Relaxed structures: SiGe

In SiGe, a fraction x of the Ge atoms was replaced by C. Every composition used one cell of 24 atoms with 12 of these sites, and the atoms and the lattice relaxed.

SiGe (P21), relaxed in PBEsol (GPAW):
{"group": "P2_1", "cell": {"a": 3.921, "b": 12.889, "c": 5.818, "beta": 109.69}, "sites": [["Ge", "2a", 0.0672, 0.6589, 0.1336], ["Ge", "2a", 0.2571, 0.5564, 0.5145], ["Ge", "2a", 0.2585, 0.9414, 0.5164], ["Si", "2a", 0.0681, 0.845, 0.1358], ["Si", "2a", 0.4718, 0.5883, 0.9431], ["Si", "2a", 0.4739, 0.9101, 0.9475]]}

Si6Ge5C (P1), relaxed in PBEsol (GPAW):
24
Lattice="-1.8774 5.3262 0.0012 7.5275 0.0063 0.0167 -3.7911 -0.0159 -12.1005" pbc="T T T"
Ge -1.951 2.643 -11.395
Ge 1.84 2.733 -11.33
Si -1.974 5 -10.991
Si 1.866 5.026 -10.903
Si 1.808 0.674 -10.161
Si -1.929 0.714 -9.921
C -1.945 0.764 -7.986
Ge 1.863 0.663 -7.832
Si -2.268 5.141 -7.25
Si 2.187 5.181 -7.171
Ge -1.902 2.666 -6.999
Ge 2.204 2.831 -6.773
Ge 0.095 2.648 -5.568
Ge 3.982 2.594 -5.081
Si -0.229 0.352 -4.951
Si 3.826 0.261 -4.844
Si -0.12 4.656 -4.352
Si 3.737 4.596 -3.701
Ge -0.005 4.575 -2.011
C 3.762 4.61 -1.778
Si 3.98 0.228 -1.204
Si -0.231 0.101 -1.143
Ge -0.067 2.445 -0.824
Ge 3.779 2.696 -0.822

Si3GeC2 (P21), relaxed in PBEsol (GPAW):
{"group": "P2_1", "cell": {"a": 3.269, "b": 10.862, "c": 5.088, "beta": 108.72}, "sites": [["C", "2a", 0.2578, 0.5589, 0.5156], ["C", "2a", 0.4037, 0.8397, 0.8072], ["Ge", "2a", 0.2301, 0.9448, 0.4599], ["Si", "2a", 0.008, 0.3904, 0.0161], ["Si", "2a", 0.0659, 0.6, 0.132], ["Si", "2a", 0.4144, 0.6661, 0.8287]]}

Si4GeC3 (P1), relaxed in PBEsol (GPAW):
24
Lattice="-1.582 4.8185 0.1002 6.2557 -0.0262 -0.005 -3.12 -0.2194 -10.6217" pbc="T T T"
C -1.314 2.1 -10.124
C 1.278 2.172 -10.099
Si -1.493 3.93 -9.581
Si 1.476 4.026 -9.583
Si -1.491 0.611 -8.919
Si 1.511 0.737 -8.869
C -1.557 0.814 -7.048
C 1.573 0.824 -6.998
Si -0.001 -0.032 -6.409
Si 3.143 -0.024 -6.364
Ge -1.539 2.49 -5.901
Ge 1.547 2.475 -5.865
C 3.148 2.367 -4.669
C -0.019 2.263 -4.601
Si -0.052 0.432 -4.094
Si 3.198 0.615 -4.027
Si 0.183 3.715 -3.431
Si 2.884 3.59 -3.289
C 0.023 3.899 -1.597
C 3.118 3.54 -1.43
Si 3.165 0.188 -1.257
Si -1.623 4.736 -1.27
Ge -0.036 2.219 -0.592
C 3.106 2.371 -0.402

SiC (P21), relaxed in PBEsol (GPAW):
{"group": "P2_1", "cell": {"a": 2.771, "b": 10.761, "c": 4.483, "beta": 107.9}, "sites": [["C", "2a", 0.2418, 0.5224, 0.484], ["C", "2a", 0.2589, 0.9451, 0.517], ["C", "2a", 0.4037, 0.858, 0.807], ["Si", "2a", 0.0491, 0.8587, 0.0993], ["Si", "2a", 0.0755, 0.6403, 0.1557], ["Si", "2a", 0.3604, 0.6755, 0.7212]]}
